Relaxed structures: GeSb2Te4

One point defect at a time was put into GeSb2Te4: Ge vacancy; Te vacancy (next to 3 Ge); Ge interstitial. The perfect cell has 28 atoms. Its lattice was held, and the atoms relaxed.

A neutral Te vacancy (next to 3 Ge) in GeSb2Te4 (R3m), 28-atom cell, relaxed in rev-vdW-DF2 (VASP):
{"group": "R3m", "cell": {"a": 8.565, "c": 41.225}, "sites": [["Ge", "3a", 0, 0, 0.5709], ["Ge", "9b", 0.1714, 0.3428, 0.9041], ["Sb", "3a", 0, 0, 0.4299], ["Sb", "3a", 0, 0, 0.9991], ["Sb", "9b", 0.0008, 0.5004, 0.428], ["Sb", "9b", 0.1668, 0.3336, 0.33], ["Te", "3a", 0, 0, 0.1357], ["Te", "3a", 0, 0, 0.2811], ["Te", "3a", 0, 0, 0.7094], ["Te", "9b", 0.0019, 0.501, 0.8692], ["Te", "9b", 0.1668, 0.3336, 0.6216], ["Te", "9b", 0.1678, 0.3356, 0.045], ["Te", "9b", 0.1696, 0.3392, 0.4703]]}

A neutral Ge interstitial in GeSb2Te4 (R3m), 28-atom cell, relaxed in rev-vdW-DF2 (VASP):
{"group": "R3m", "cell": {"a": 8.565, "c": 41.225}, "sites": [["Ge", "3a", 0, 0, 0.0044], ["Ge", "3a", 0, 0, 0.0788], ["Ge", "9b", 0.0148, 0.5074, 0.0737], ["Sb", "3a", 0, 0, 0.4971], ["Sb", "3a", 0, 0, 0.9215], ["Sb", "9b", 0.0008, 0.5004, 0.4968], ["Sb", "9b", 0.17, 0.34, 0.2582], ["Te", "3a", 0, 0, 0.2104], ["Te", "3a", 0, 0, 0.3696], ["Te", "3a", 0, 0, 0.6346], ["Te", "3a", 0, 0, 0.788], ["Te", "9b", 0.0014, 0.5007, 0.21], ["Te", "9b", 0.0031, 0.5016, 0.374], ["Te", "9b", 0.1681, 0.3362, 0.9655], ["Te", "9b", 0.1681, 0.3363, 0.1212]]}
